Relaxed structures: YNiSiN

Films of YNiSiN with (100) faces were cut to different thicknesses. Each has the bulk's composition, and bare surfaces. Indices refer to the conventional cell of the ordered crystal (P4/nmm). The in-plane lattice was held at the bulk's, and all atoms relaxed.

YNiSiN (P4/nmm), relaxed in PBEsol:
{"group": "P4/nmm", "origin": 2, "cell": {"a": 3.601, "c": 8.207}, "sites": [["N", "2c", 0.25, 0.25, 0.3756], ["Ni", "2a", 0.25, 0.75, 0], ["Si", "2c", 0.25, 0.25, 0.1616], ["Y", "2c", 0.25, 0.25, 0.6522]]}

YNiSiN (P4/nmm), relaxed in r2SCAN+rVV10:
{"group": "P4/nmm", "origin": 2, "cell": {"a": 3.622, "c": 8.193}, "sites": [["N", "2c", 0.25, 0.25, 0.3745], ["Ni", "2a", 0.25, 0.75, 0], ["Si", "2c", 0.25, 0.25, 0.1603], ["Y", "2c", 0.25, 0.25, 0.654]]}

The (100) surface of YNiSiN (P4/nmm), 3.6 Å film, relaxed in r2SCAN:
8
Lattice="3.6343 0 0 0 8.1977 0 0 0 14.8007" pbc="T T F"
Si 0 1.344 6.258
Ni 1.817 0.188 6.644
N 0 3.081 6.711
Y 0 5.387 6.824
Y 1.817 2.81 7.977
N 1.817 5.117 8.09
Ni 0 8.01 8.157
Si 1.817 6.853 8.543

The (100) surface of YNiSiN (P4/nmm), 3.6 Å film, relaxed in PBEsol:
8
Lattice="3.6011 0 0 0 8.207 0 0 0 14.8007" pbc="T T F"
Si 0 1.35 6.26
Ni 1.801 0.17 6.638
N 0 3.096 6.702
Y 0 5.389 6.827
Y 1.801 2.818 7.973
N 1.801 5.111 8.098
Ni 0 8.037 8.163
Si 1.801 6.857 8.541

The (100) surface of YNiSiN (P4/nmm), 3.6 Å film, relaxed in r2SCAN+rVV10:
8
Lattice="3.6217 0 0 0 8.1925 0 0 0 14.8007" pbc="T T F"
Si 0 1.344 6.257
Ni 1.811 0.179 6.642
N 0 3.08 6.708
Y 0 5.385 6.817
Y 1.811 2.808 7.984
N 1.811 5.113 8.093
Ni 0 8.013 8.159
Si 1.811 6.848 8.544

The (100) surface of YNiSiN (P4/nmm), 5.4 Å film, relaxed in r2SCAN:
12
Lattice="3.6343 0 0 0 8.1977 0 0 0 16.6014" pbc="T T F"
Si 0 1.386 6.316
Ni 1.817 0.127 6.582
Y 0 5.236 6.638
N 0 3.066 6.682
Y 1.817 2.767 8.301
N 1.817 5.107 8.301
Si 1.817 6.894 8.301
Ni 0 8.144 8.301
N 0 3.066 9.919
Ni 1.817 0.127 10.019
Y 0 5.236 9.964
Si 0 1.386 10.285

The (100) surface of YNiSiN (P4/nmm), 5.4 Å film, relaxed in PBEsol:
12
Lattice="3.6011 0 0 0 8.207 0 0 0 16.6014" pbc="T T F"
Si 0 1.391 6.325
Ni 1.801 0.117 6.581
N 0 3.078 6.685
Y 0 5.235 6.661
Y 1.801 2.775 8.301
N 1.801 5.103 8.301
Si 1.801 6.898 8.301
Ni 0 8.173 8.301
N 0 3.078 9.917
Y 0 5.235 9.94
Ni 1.801 0.117 10.021
Si 0 1.391 10.276

The (100) surface of YNiSiN (P4/nmm), 5.4 Å film, relaxed in r2SCAN+rVV10:
12
Lattice="3.6217 0 0 0 8.1925 0 0 0 16.6014" pbc="T T F"
Si 0 1.385 6.315
Ni 1.811 0.121 6.58
Y 0 5.236 6.638
N 0 3.065 6.683
Y 1.811 2.763 8.301
N 1.811 5.103 8.301
Si 1.811 6.89 8.301
Ni 0 8.146 8.301
N 0 3.065 9.918
Ni 1.811 0.121 10.022
Y 0 5.236 9.963
Si 0 1.385 10.287

The (100) surface of YNiSiN (P4/nmm), 7.2 Å film, relaxed in r2SCAN:
16
Lattice="3.6343 0 0 0 8.1977 0 0 0 18.402" pbc="T T F"
Si 0 1.403 6.302
Ni 1.817 0.152 6.512
N 0 3.098 6.712
Y 0 5.302 6.717
Y 1.817 2.782 8.179
N 1.817 5.149 8.226
Ni 0 0.012 8.256
Si 1.817 6.942 8.267
Si 0 1.256 10.135
Ni 1.817 8.185 10.146
N 0 3.048 10.176
Y 0 5.415 10.223
Y 1.817 2.896 11.685
N 1.817 5.099 11.69
Ni 0 8.046 11.89
Si 1.817 6.795 12.1

The (100) surface of YNiSiN (P4/nmm), 7.2 Å film, relaxed in PBEsol:
16
Lattice="3.6011 0 0 0 8.207 0 0 0 18.402" pbc="T T F"
Si 0 1.408 6.315
Ni 1.801 0.138 6.517
N 0 3.109 6.723
Y 0 5.298 6.748
Y 1.801 2.789 8.192
N 1.801 5.143 8.24
Ni 0 0.023 8.254
Si 1.801 6.943 8.278
Si 0 1.264 10.124
Ni 1.801 8.184 10.148
N 0 3.064 10.162
Y 0 5.418 10.21
Y 1.801 2.909 11.654
N 1.801 5.098 11.679
Ni 0 8.069 11.885
Si 1.801 6.799 12.087

The (100) surface of YNiSiN (P4/nmm), 7.2 Å film, relaxed in r2SCAN+rVV10:
16
Lattice="3.6217 0 0 0 8.1925 0 0 0 18.402" pbc="T T F"
Si 0 1.401 6.304
Ni 1.811 0.143 6.514
N 0 3.095 6.715
Y 0 5.296 6.712
Y 1.811 2.78 8.189
N 1.811 5.144 8.232
Ni 0 0.014 8.258
Si 1.811 6.935 8.27
Si 0 1.258 10.132
Ni 1.811 8.179 10.144
N 0 3.049 10.17
Y 0 5.413 10.214
Y 1.811 2.896 11.69
N 1.811 5.098 11.687
Ni 0 8.05 11.888
Si 1.811 6.791 12.098

The (100) surface of YNiSiN (P4/nmm), 9.0 Å film, relaxed in r2SCAN:
20
Lattice="3.6343 0 0 0 8.1977 0 0 0 20.2027" pbc="T T F"
Si 0 1.4 6.306
Ni 1.817 0.12 6.496
N 0 3.084 6.701
Y 0 5.266 6.687
Y 1.817 2.783 8.24
Ni 0 8.182 8.228
N 1.817 5.118 8.272
Si 1.817 6.905 8.255
Si 0 1.272 10.101
N 0 3.018 10.101
Y 0 5.345 10.101
Ni 1.817 8.178 10.101
N 1.817 5.118 11.93
Si 1.817 6.905 11.948
Y 1.817 2.783 11.963
Ni 0 8.182 11.974
N 0 3.084 13.502
Y 0 5.266 13.516
Ni 1.817 0.12 13.707
Si 0 1.4 13.897

The (100) surface of YNiSiN (P4/nmm), 9.0 Å film, relaxed in PBEsol:
20
Lattice="3.6011 0 0 0 8.207 0 0 0 20.2027" pbc="T T F"
Si 0 1.407 6.328
Ni 1.801 0.11 6.513
N 0 3.095 6.719
Y 0 5.263 6.727
Ni 0 8.202 8.237
Y 1.801 2.796 8.264
N 1.801 5.114 8.288
Si 1.801 6.905 8.274
Si 0 1.285 10.101
N 0 3.035 10.101
Y 0 5.337 10.101
Ni 1.801 8.187 10.101
Y 1.801 2.796 11.939
N 1.801 5.114 11.914
Si 1.801 6.905 11.929
Ni 0 8.202 11.966
N 0 3.095 13.484
Y 0 5.263 13.476
Ni 1.801 0.11 13.689
Si 0 1.407 13.875

The (100) surface of YNiSiN (P4/nmm), 9.0 Å film, relaxed in r2SCAN+rVV10:
20
Lattice="3.6217 0 0 0 8.1925 0 0 0 20.2027" pbc="T T F"
Si 0 1.399 6.31
Ni 1.811 0.114 6.502
N 0 3.082 6.706
Y 0 5.264 6.687
Y 1.811 2.782 8.247
Ni 0 8.18 8.234
N 1.811 5.114 8.28
Si 1.811 6.9 8.26
Si 0 1.274 10.101
N 0 3.02 10.101
Y 0 5.342 10.101
Ni 1.811 8.173 10.101
N 1.811 5.114 11.923
Si 1.811 6.9 11.942
Y 1.811 2.782 11.956
Ni 0 8.18 11.969
N 0 3.082 13.497
Y 0 5.264 13.515
Ni 1.811 0.114 13.701
Si 0 1.399 13.892
